Relaxed structures: Sc5Au4In

Films of Sc5Au4In with (101) faces were cut to different thicknesses. Each has the bulk's composition, and bare surfaces. Indices refer to the conventional cell of the ordered crystal (P4/mmm). The in-plane lattice was held at the bulk's, and all atoms relaxed.

The (101) surface of Sc5Au4In (P4/mmm), 6.6 Å film, relaxed in r2SCAN:
20
Lattice="17.7751 0 0 0 3.3858 0 0 0 18.9565" pbc="T T F"
Sc 10.169 0 6.499
Au 1.631 1.693 6.842
Sc 13.732 0 7.287
In 7.861 1.693 7.319
Au 4.856 1.693 7.531
Sc 17.368 0 7.895
Au 11.642 1.693 8.058
Sc 2.878 0 8.628
Au 15.339 1.693 8.752
Sc 6.196 0 9.274
Sc 9.638 0 9.683
Au 0.495 1.693 10.205
Sc 12.956 0 10.329
Au 4.191 1.693 10.899
Sc 16.241 0 11.061
Au 10.978 1.693 11.425
In 7.972 1.693 11.637
Sc 2.101 0 11.669
Au 14.202 1.693 12.114
Sc 5.665 0 12.457

The (101) surface of Sc5Au4In (P4/mmm), 6.6 Å film, relaxed in PBEsol:
20
Lattice="17.5969 0 0 0 3.3576 0 0 0 18.9565" pbc="T T F"
Sc 10.049 0 6.499
Au 1.676 1.679 6.909
Sc 13.614 0 7.264
In 7.753 1.679 7.335
Au 4.795 1.679 7.584
Sc 17.215 0 7.899
Au 11.525 1.679 8.053
Sc 2.851 0 8.705
Au 15.188 1.679 8.761
Sc 6.145 0 9.305
Sc 9.53 0 9.651
Au 0.487 1.679 10.196
Sc 12.824 0 10.251
Au 4.15 1.679 10.903
Sc 16.057 0 11.057
Au 10.88 1.679 11.372
In 7.921 1.679 11.621
Sc 2.061 0 11.692
Au 13.999 1.679 12.047
Sc 5.626 0 12.457

The (101) surface of Sc5Au4In (P4/mmm), 9.9 Å film, relaxed in r2SCAN:
30
Lattice="17.7751 0 0 0 3.3858 0 0 0 22.2524" pbc="T T F"
Sc 10.27 0 6.516
Au 1.672 1.693 6.84
In 7.874 1.693 7.068
Au 4.715 1.693 7.352
Sc 13.736 0 7.484
Sc 17.343 0 7.853
Au 11.582 1.693 8.304
Sc 2.845 0 8.664
Au 15.403 1.693 8.946
Sc 6.169 0 9.01
Sc 9.587 0 9.563
Au 0.704 1.693 9.991
Sc 12.969 0 10.475
Au 4.422 1.693 10.719
Sc 16.481 0 11.126
In 7.593 1.693 11.126
Au 10.764 1.693 11.533
Sc 2.217 0 11.777
Au 14.483 1.693 12.261
Sc 5.6 0 12.69
Sc 9.018 0 13.242
Au 17.559 1.693 13.306
Sc 12.342 0 13.588
Au 3.604 1.693 13.949
Sc 15.619 0 14.399
Sc 1.451 0 14.768
Au 10.471 1.693 14.9
In 7.313 1.693 15.185
Au 13.515 1.693 15.413
Sc 4.916 0 15.736

The (101) surface of Sc5Au4In (P4/mmm), 9.9 Å film, relaxed in PBEsol:
30
Lattice="17.5969 0 0 0 3.3576 0 0 0 22.2524" pbc="T T F"
Sc 10.155 0 6.545
Au 1.688 1.679 6.913
In 7.766 1.679 7.111
Au 4.662 1.679 7.387
Sc 13.597 0 7.508
Sc 17.173 0 7.863
Au 11.452 1.679 8.344
Sc 2.822 0 8.743
Au 15.235 1.679 8.996
Sc 6.087 0 9.051
Sc 9.462 0 9.552
Au 0.688 1.679 9.985
Sc 12.857 0 10.442
Au 4.373 1.679 10.756
Sc 16.316 0 11.126
In 7.517 1.679 11.126
Au 10.661 1.679 11.497
Sc 2.177 0 11.811
Au 14.347 1.679 12.267
Sc 5.572 0 12.7
Sc 8.947 0 13.201
Au 17.396 1.679 13.257
Sc 12.212 0 13.509
Au 3.582 1.679 13.909
Sc 15.459 0 14.389
Sc 1.437 0 14.745
Au 10.372 1.679 14.866
In 7.269 1.679 15.142
Au 13.346 1.679 15.339
Sc 4.879 0 15.707

The (101) surface of Sc5Au4In (P4/mmm), 13.2 Å film, relaxed in PBEsol:
40
Lattice="17.5969 0 0 0 3.3576 0 0 0 25.5483" pbc="T T F"
Sc 10.274 0 6.722
Au 1.641 1.679 6.713
Au 4.605 1.679 7.296
Sc 13.667 0 7.362
In 7.921 1.679 7.483
Sc 17.204 0 7.79
Au 11.716 1.679 8.46
Sc 2.722 0 8.597
Au 15.252 1.679 8.8
Sc 5.935 0 9.028
Sc 9.687 0 9.738
Au 0.698 1.679 9.979
Sc 13.049 0 10.489
Au 4.056 1.679 10.635
In 7.507 1.679 11.024
Sc 16.233 0 11.068
Au 10.852 1.679 11.742
Sc 2.051 0 11.895
Sc 5.396 0 12.471
Au 14.408 1.679 12.558
Au 17.582 1.679 12.991
Sc 8.998 0 13.077
Sc 12.343 0 13.653
Au 3.541 1.679 13.806
Sc 15.758 0 14.48
In 6.887 1.679 14.524
Au 10.338 1.679 14.913
Sc 1.345 0 15.059
Au 13.696 1.679 15.57
Sc 4.706 0 15.81
Sc 8.459 0 16.521
Au 16.739 1.679 16.748
Sc 11.671 0 16.951
Au 2.678 1.679 17.089
Sc 14.786 0 17.759
In 6.473 1.679 18.066
Sc 0.727 0 18.186
Au 9.789 1.679 18.253
Sc 4.119 0 18.826
Au 12.753 1.679 18.835
